Relaxed structures: Y2ScInN4

Biaxial strain was applied to Y2ScInN4 in the (001) plane. Positive strain is tensile. The atoms and the rest of the lattice relaxed, so that the only stress is the imposed one.

Y2ScInN4 (P4mm), relaxed in SCAN (VASP):
{"group": "P4mm", "cell": {"a": 3.373, "c": 9.432}, "sites": [["In", "1a", 0, 0, 0.4909], ["N", "1a", 0, 0, 0.2544], ["N", "1a", 0, 0, 0.7499], ["N", "1b", 0.5, 0.5, 0.0134], ["N", "1b", 0.5, 0.5, 0.4901], ["Sc", "1b", 0.5, 0.5, 0.254], ["Y", "1a", 0, 0, 0.0076], ["Y", "1b", 0.5, 0.5, 0.7397]]}

Y2ScInN4 (P4mm), -2% biaxial strain in the (001) plane, relaxed in r2SCAN (VASP):
{"group": "P4mm", "cell": {"a": 3.311, "c": 9.607}, "sites": [["In", "1a", 0, 0, 0.488], ["N", "1a", 0, 0, 0.2539], ["N", "1a", 0, 0, 0.7535], ["N", "1b", 0.5, 0.5, 0.0175], ["N", "1b", 0.5, 0.5, 0.4915], ["Sc", "1b", 0.5, 0.5, 0.2512], ["Y", "1a", 0, 0, 0.0066], ["Y", "1b", 0.5, 0.5, 0.7377]]}

Y2ScInN4 (P4mm), -2% biaxial strain in the (001) plane, relaxed in PBEsol (Quantum ESPRESSO):
{"group": "P4mm", "cell": {"a": 3.283, "c": 9.576}, "sites": [["In", "1a", 0, 0, 0.4861], ["N", "1a", 0, 0, 0.2531], ["N", "1a", 0, 0, 0.7571], ["N", "1b", 0.5, 0.5, 0.0201], ["N", "1b", 0.5, 0.5, 0.4919], ["Sc", "1b", 0.5, 0.5, 0.2491], ["Y", "1a", 0, 0, 0.006], ["Y", "1b", 0.5, 0.5, 0.7366]]}

Y2ScInN4 (P4mm), -2% biaxial strain in the (001) plane, relaxed in SCAN (VASP):
{"group": "P4mm", "cell": {"a": 3.305, "c": 9.597}, "sites": [["In", "1a", 0, 0, 0.4875], ["N", "1a", 0, 0, 0.254], ["N", "1a", 0, 0, 0.7545], ["N", "1b", 0.5, 0.5, 0.0181], ["N", "1b", 0.5, 0.5, 0.4914], ["Sc", "1b", 0.5, 0.5, 0.2506], ["Y", "1a", 0, 0, 0.0064], ["Y", "1b", 0.5, 0.5, 0.7375]]}

Y2ScInN4 (P4mm), -1% biaxial strain in the (001) plane, relaxed in r2SCAN (VASP):
{"group": "P4mm", "cell": {"a": 3.345, "c": 9.511}, "sites": [["In", "1a", 0, 0, 0.4908], ["N", "1a", 0, 0, 0.254], ["N", "1a", 0, 0, 0.7504], ["N", "1b", 0.5, 0.5, 0.0141], ["N", "1b", 0.5, 0.5, 0.4907], ["Sc", "1b", 0.5, 0.5, 0.2535], ["Y", "1a", 0, 0, 0.0073], ["Y", "1b", 0.5, 0.5, 0.7393]]}

Y2ScInN4 (P4mm), -1% biaxial strain in the (001) plane, relaxed in PBEsol (Quantum ESPRESSO):
{"group": "P4mm", "cell": {"a": 3.317, "c": 9.467}, "sites": [["In", "1a", 0, 0, 0.4894], ["N", "1a", 0, 0, 0.2533], ["N", "1a", 0, 0, 0.7535], ["N", "1b", 0.5, 0.5, 0.0163], ["N", "1b", 0.5, 0.5, 0.491], ["Sc", "1b", 0.5, 0.5, 0.2514], ["Y", "1a", 0, 0, 0.0067], ["Y", "1b", 0.5, 0.5, 0.7384]]}

Y2ScInN4 (P4mm), -1% biaxial strain in the (001) plane, relaxed in SCAN (VASP):
{"group": "P4mm", "cell": {"a": 3.339, "c": 9.502}, "sites": [["In", "1a", 0, 0, 0.4903], ["N", "1a", 0, 0, 0.2541], ["N", "1a", 0, 0, 0.7514], ["N", "1b", 0.5, 0.5, 0.0152], ["N", "1b", 0.5, 0.5, 0.4906], ["Sc", "1b", 0.5, 0.5, 0.2524], ["Y", "1a", 0, 0, 0.0072], ["Y", "1b", 0.5, 0.5, 0.7389]]}

Y2ScInN4 (P4mm), +1% biaxial strain in the (001) plane, relaxed in r2SCAN (VASP):
{"group": "P4mm", "cell": {"a": 3.412, "c": 9.372}, "sites": [["In", "1a", 0, 0, 0.493], ["N", "1a", 0, 0, 0.2545], ["N", "1a", 0, 0, 0.7473], ["N", "1b", 0.5, 0.5, 0.0113], ["N", "1b", 0.5, 0.5, 0.49], ["Sc", "1b", 0.5, 0.5, 0.2557], ["Y", "1a", 0, 0, 0.0079], ["Y", "1b", 0.5, 0.5, 0.7403]]}

Y2ScInN4 (P4mm), +1% biaxial strain in the (001) plane, relaxed in PBEsol (Quantum ESPRESSO):
{"group": "P4mm", "cell": {"a": 3.384, "c": 9.318}, "sites": [["In", "1a", 0, 0, 0.4926], ["N", "1a", 0, 0, 0.2538], ["N", "1a", 0, 0, 0.7494], ["N", "1b", 0.5, 0.5, 0.0124], ["N", "1b", 0.5, 0.5, 0.4899], ["Sc", "1b", 0.5, 0.5, 0.2543], ["Y", "1a", 0, 0, 0.0075], ["Y", "1b", 0.5, 0.5, 0.7401]]}

Y2ScInN4 (P4mm), +1% biaxial strain in the (001) plane, relaxed in SCAN (VASP):
{"group": "P4mm", "cell": {"a": 3.406, "c": 9.363}, "sites": [["In", "1a", 0, 0, 0.4918], ["N", "1a", 0, 0, 0.2548], ["N", "1a", 0, 0, 0.7481], ["N", "1b", 0.5, 0.5, 0.0118], ["N", "1b", 0.5, 0.5, 0.4898], ["Sc", "1b", 0.5, 0.5, 0.2557], ["Y", "1a", 0, 0, 0.0079], ["Y", "1b", 0.5, 0.5, 0.7401]]}

Y2ScInN4 (P4mm), +2% biaxial strain in the (001) plane, relaxed in r2SCAN (VASP):
{"group": "P4mm", "cell": {"a": 3.446, "c": 9.312}, "sites": [["In", "1a", 0, 0, 0.4936], ["N", "1a", 0, 0, 0.2548], ["N", "1a", 0, 0, 0.7464], ["N", "1b", 0.5, 0.5, 0.0106], ["N", "1b", 0.5, 0.5, 0.4898], ["Sc", "1b", 0.5, 0.5, 0.2563], ["Y", "1a", 0, 0, 0.0079], ["Y", "1b", 0.5, 0.5, 0.7405]]}

Y2ScInN4 (P4mm), +2% biaxial strain in the (001) plane, relaxed in PBEsol (Quantum ESPRESSO):
{"group": "P4mm", "cell": {"a": 3.417, "c": 9.258}, "sites": [["In", "1a", 0, 0, 0.4934], ["N", "1a", 0, 0, 0.2541], ["N", "1a", 0, 0, 0.7482], ["N", "1b", 0.5, 0.5, 0.0114], ["N", "1b", 0.5, 0.5, 0.4897], ["Sc", "1b", 0.5, 0.5, 0.2552], ["Y", "1a", 0, 0, 0.0076], ["Y", "1b", 0.5, 0.5, 0.7404]]}

Y2ScInN4 (P4mm), +2% biaxial strain in the (001) plane, relaxed in SCAN (VASP):
{"group": "P4mm", "cell": {"a": 3.44, "c": 9.297}, "sites": [["In", "1a", 0, 0, 0.4933], ["N", "1a", 0, 0, 0.2551], ["N", "1a", 0, 0, 0.7464], ["N", "1b", 0.5, 0.5, 0.0107], ["N", "1b", 0.5, 0.5, 0.4896], ["Sc", "1b", 0.5, 0.5, 0.2566], ["Y", "1a", 0, 0, 0.0081], ["Y", "1b", 0.5, 0.5, 0.7401]]}

Y2ScInN4 (P4mm), +2% biaxial strain in the (001) plane, other dimensions held, relaxed in r2SCAN (VASP):
{"group": "P4mm", "cell": {"a": 3.446, "c": 9.438}, "sites": [["In", "1a", 0, 0, 0.4926], ["N", "1a", 0, 0, 0.2547], ["N", "1a", 0, 0, 0.7469], ["N", "1b", 0.5, 0.5, 0.012], ["N", "1b", 0.5, 0.5, 0.4897], ["Sc", "1b", 0.5, 0.5, 0.256], ["Y", "1a", 0, 0, 0.0084], ["Y", "1b", 0.5, 0.5, 0.7397]]}

Y2ScInN4 (P4mm), +2% biaxial strain in the (001) plane, other dimensions held, relaxed in PBEsol (Quantum ESPRESSO):
{"group": "P4mm", "cell": {"a": 3.417, "c": 9.385}, "sites": [["In", "1a", 0, 0, 0.4921], ["N", "1a", 0, 0, 0.2539], ["N", "1a", 0, 0, 0.7491], ["N", "1b", 0.5, 0.5, 0.0132], ["N", "1b", 0.5, 0.5, 0.4897], ["Sc", "1b", 0.5, 0.5, 0.2545], ["Y", "1a", 0, 0, 0.008], ["Y", "1b", 0.5, 0.5, 0.7395]]}

Y2ScInN4 (P4mm), +2% biaxial strain in the (001) plane, other dimensions held, relaxed in SCAN (VASP):
{"group": "P4mm", "cell": {"a": 3.44, "c": 9.433}, "sites": [["In", "1a", 0, 0, 0.4915], ["N", "1a", 0, 0, 0.2549], ["N", "1a", 0, 0, 0.7479], ["N", "1b", 0.5, 0.5, 0.0124], ["N", "1b", 0.5, 0.5, 0.4896], ["Sc", "1b", 0.5, 0.5, 0.2557], ["Y", "1a", 0, 0, 0.0083], ["Y", "1b", 0.5, 0.5, 0.7396]]}
